Relaxed structures: Lu2TaNbO8

In Lu2TaNbO8, a fraction x of the Lu atoms was replaced by Sc. Every composition used one cell of 12 atoms with 2 of these sites, and the atoms and the lattice relaxed.

Lu2TaNbO8 (P2), relaxed in PBE (CP2K):
{"group": "P2", "cell": {"a": 5.085, "b": 5.478, "c": 5.261, "beta": 95.96}, "sites": [["Lu", "1a", 0, 0.7648, 0], ["Lu", "1b", 0, 0.2344, 0.5], ["Nb", "1c", 0.5, 0.2995, 0], ["O", "2e", 0.2455, 0.0857, 0.8461], ["O", "2e", 0.2505, 0.9147, 0.345], ["O", "2e", 0.265, 0.5688, 0.7456], ["O", "2e", 0.268, 0.4334, 0.2489], ["Ta", "1d", 0.5, 0.696, 0.5]]}

LuScTaNbO8 (P2), relaxed in PBEsol (VASP):
{"group": "P2", "cell": {"a": 4.911, "b": 5.677, "c": 5.146, "beta": 92.5}, "sites": [["Lu", "1a", 0, 0.8054, 0], ["Nb", "1c", 0.5, 0.3157, 0], ["O", "2e", 0.2368, 0.1171, 0.8417], ["O", "2e", 0.2395, 0.8938, 0.356], ["O", "2e", 0.2754, 0.3986, 0.303], ["O", "2e", 0.292, 0.5972, 0.8039], ["Sc", "1b", 0, 0.1872, 0.5], ["Ta", "1d", 0.5, 0.6784, 0.5]]}

LuScTaNbO8 (P2), relaxed in PBE (CP2K):
{"group": "P2", "cell": {"a": 4.938, "b": 5.748, "c": 5.187, "beta": 92.38}, "sites": [["Lu", "1a", 0, 0.8045, 0], ["Nb", "1c", 0.5, 0.3165, 0], ["O", "2e", 0.2359, 0.1195, 0.8424], ["O", "2e", 0.2418, 0.8894, 0.3565], ["O", "2e", 0.276, 0.398, 0.3048], ["O", "2e", 0.2939, 0.5998, 0.8024], ["Sc", "1b", 0, 0.1871, 0.5], ["Ta", "1d", 0.5, 0.6786, 0.5]]}
